Relaxed structures: TiReS4

Biaxial strain was applied to a sheet of TiReS4 in its plane. Positive strain is tensile. Only the atoms relaxed in the strained cells.

A sheet of TiReS4, -0.75% biaxial strain in its plane, relaxed in PBEsol (VASP):
6
Lattice="5.5149 0 0 0 3.1338 0 0 0 16.2725" pbc="T T F"
S 3.71 0 6.623
S 0.912 1.567 6.588
Ti 1.798 0 8.136
Re 4.626 1.567 8.136
S 3.71 0 9.65
S 0.912 1.567 9.684

A sheet of TiReS4, -0.75% biaxial strain in its plane, relaxed in PBE (CP2K):
6
Lattice="5.595 0 0 0 3.1729 0 0 0 16.2725" pbc="T T F"
S 3.773 0 6.623
S 0.916 1.586 6.585
Ti 1.822 0 8.136
Re 4.695 1.586 8.136
S 3.773 0 9.649
S 0.916 1.586 9.687

A sheet of TiReS4, +0.75% biaxial strain in its plane, relaxed in PBEsol (VASP):
6
Lattice="5.5982 0 0 0 3.1812 0 0 0 16.2725" pbc="T T F"
S 3.771 0 6.639
S 0.921 1.591 6.605
Ti 1.823 0 8.136
Re 4.697 1.591 8.136
S 3.771 0 9.633
S 0.921 1.591 9.668

A sheet of TiReS4, +0.75% biaxial strain in its plane, relaxed in PBE (CP2K):
6
Lattice="5.6796 0 0 0 3.2208 0 0 0 16.2725" pbc="T T F"
S 3.836 0 6.638
S 0.924 1.61 6.601
Ti 1.848 0 8.136
Re 4.766 1.61 8.136
S 3.836 0 9.634
S 0.924 1.61 9.671

A sheet of TiReS4, +1.5% biaxial strain in its plane, relaxed in PBEsol (VASP):
6
Lattice="5.6399 0 0 0 3.2048 0 0 0 16.2725" pbc="T T F"
S 3.802 0 6.647
S 0.925 1.602 6.613
Ti 1.836 0 8.136
Re 4.732 1.602 8.136
S 3.802 0 9.626
S 0.925 1.602 9.66

A sheet of TiReS4, +1.5% biaxial strain in its plane, relaxed in PBE (CP2K):
6
Lattice="5.7218 0 0 0 3.2448 0 0 0 16.2725" pbc="T T F"
S 3.868 0 6.645
S 0.928 1.622 6.609
Ti 1.861 0 8.136
Re 4.802 1.622 8.136
S 3.868 0 9.627
S 0.928 1.622 9.664
